Relaxed structures: YMnO3

Superlattices of YMnO3 and YNiO3 were built with (0001) interfaces. Each has n planes of Mn and then n of Ni, and n was varied. Each stands free: its atoms and lattice relaxed, so the two kinds of layer share one in-plane lattice. The two pure crystals are given unstrained, in the same structure.

YMnO3 (P63/mmc), spin-polarized, unstable to distortion according to a learned potential, relaxed in LDA (GPAW):
{"group": "P6_3/mmc", "cell": {"a": 3.513, "c": 11.075}, "sites": [["Mn", "2c", "1/3", "2/3", 0.25], ["O", "2b", 0, 0, 0.25], ["O", "4f", "1/3", "2/3", 0.0844], ["Y", "2a", 0, 0, 0]]}

Y2MnNiO6 (P-6m2), 1 + 1 superlattice, spin-polarized, unstable to distortion according to a learned potential, relaxed in LDA (GPAW):
{"group": "P-6m2", "cell": {"a": 3.476, "c": 11.08}, "sites": [["Mn", "1c", "1/3", "2/3", 0], ["Ni", "1b", 0, 0, 0.5], ["O", "1e", "2/3", "1/3", 0], ["O", "1f", "2/3", "1/3", 0.5], ["O", "2g", 0, 0, 0.3372], ["O", "2h", "1/3", "2/3", 0.1642], ["Y", "2i", "2/3", "1/3", 0.2592]]}

YNiO3 (P63/mmc), unstable to distortion according to a learned potential, relaxed in LDA (GPAW):
{"group": "P6_3/mmc", "cell": {"a": 3.459, "c": 10.989}, "sites": [["Ni", "2c", "1/3", "2/3", 0.25], ["O", "2b", 0, 0, 0.25], ["O", "4f", "1/3", "2/3", 0.0872], ["Y", "2a", 0, 0, 0]]}
